Relaxed structures: BaCo2AsPO8

In BaCo2AsPO8, every P atom was replaced by Sb or Bi. Each began in the structure of BaCo2AsPO8, and the atoms and the lattice relaxed within its symmetry.

BaCo2AsPO8 (R3), spin-polarized, relaxed in revPBE (SIESTA):
{"group": "R3", "cell": {"a": 4.947, "c": 24.434}, "sites": [["As", "3a", 0, 0, 0.0726], ["Ba", "3a", 0, 0, 0.5039], ["Co", "3a", 0, 0, 0.3297], ["Co", "3a", 0, 0, 0.6668], ["O", "3a", 0, 0, 0.143], ["O", "3a", 0, 0, 0.8629], ["O", "9b", 0.0046, 0.679, 0.3845], ["O", "9b", 0.0345, 0.3585, 0.6138], ["P", "3a", 0, 0, 0.9262]]}

BaCo2SbAsO8 (R3), spin-polarized, relaxed in r2SCAN (VASP):
{"group": "R3", "cell": {"a": 5.089, "c": 23.821}, "sites": [["As", "3a", 0, 0, 0.0749], ["Ba", "3a", 0, 0, 0.4943], ["Co", "3a", 0, 0, 0.3322], ["Co", "3a", 0, 0, 0.6712], ["O", "3a", 0, 0, 0.145], ["O", "3a", 0, 0, 0.8482], ["O", "9b", 0.0061, 0.6548, 0.7185], ["O", "9b", 0.0284, 0.3426, 0.2841], ["Sb", "3a", 0, 0, 0.9264]]}

BaCo2SbAsO8 (R3), spin-polarized, relaxed in revPBE (SIESTA):
{"group": "R3", "cell": {"a": 5.161, "c": 24.986}, "sites": [["As", "3a", 0, 0, 0.9274], ["Ba", "3a", 0, 0, 0.5098], ["Co", "3a", 0, 0, 0.3298], ["Co", "3a", 0, 0, 0.6675], ["O", "3a", 0, 0, 0.1485], ["O", "3a", 0, 0, 0.8586], ["O", "9b", 0.0025, 0.6582, 0.2817], ["O", "9b", 0.0071, 0.3692, 0.0472], ["Sb", "3a", 0, 0, 0.0717]]}

BaCo2SbAsO8 (R3), held on the lattice of BaCo2AsPO8, spin-polarized, relaxed in PBE (VASP):
{"group": "R3", "cell": {"a": 4.903, "c": 24.478}, "sites": [["As", "3a", 0, 0, 0.0765], ["Ba", "3a", 0, 0, 0.493], ["Co", "3a", 0, 0, 0.3337], ["Co", "3a", 0, 0, 0.67], ["O", "3a", 0, 0, 0.1456], ["O", "3a", 0, 0, 0.8469], ["O", "9b", 0.0081, 0.6687, 0.0541], ["O", "9b", 0.0386, 0.3387, 0.2828], ["Sb", "3a", 0, 0, 0.9237]]}

BaCo2SbAsO8 (R3), held on the lattice of BaCo2AsPO8, spin-polarized, relaxed in r2SCAN (VASP) (doubtful: a control may not isolate what it is meant to, or may not be quite as described):
{"group": "R3", "cell": {"a": 4.891, "c": 23.578}, "sites": [["As", "3a", 0, 0, 0.078], ["Ba", "3a", 0, 0, 0.4952], ["Co", "3a", 0, 0, 0.3331], ["Co", "3a", 0, 0, 0.671], ["O", "3a", 0, 0, 0.1487], ["O", "3a", 0, 0, 0.844], ["O", "9b", 0.0098, 0.675, 0.0542], ["O", "9b", 0.0361, 0.3408, 0.2816], ["Sb", "3a", 0, 0, 0.9227]]}

BaCo2SbAsO8 (R3), held on the lattice of BaCo2AsPO8, spin-polarized, relaxed in revPBE (SIESTA):
{"group": "R3", "cell": {"a": 4.947, "c": 24.433}, "sites": [["As", "3a", 0, 0, 0.9232], ["Ba", "3a", 0, 0, 0.506], ["Co", "3a", 0, 0, 0.3298], ["Co", "3a", 0, 0, 0.6664], ["O", "3a", 0, 0, 0.1543], ["O", "3a", 0, 0, 0.8531], ["O", "9b", 0.0061, 0.3775, 0.0513], ["O", "9b", 0.009, 0.667, 0.2789], ["Sb", "3a", 0, 0, 0.0764]]}
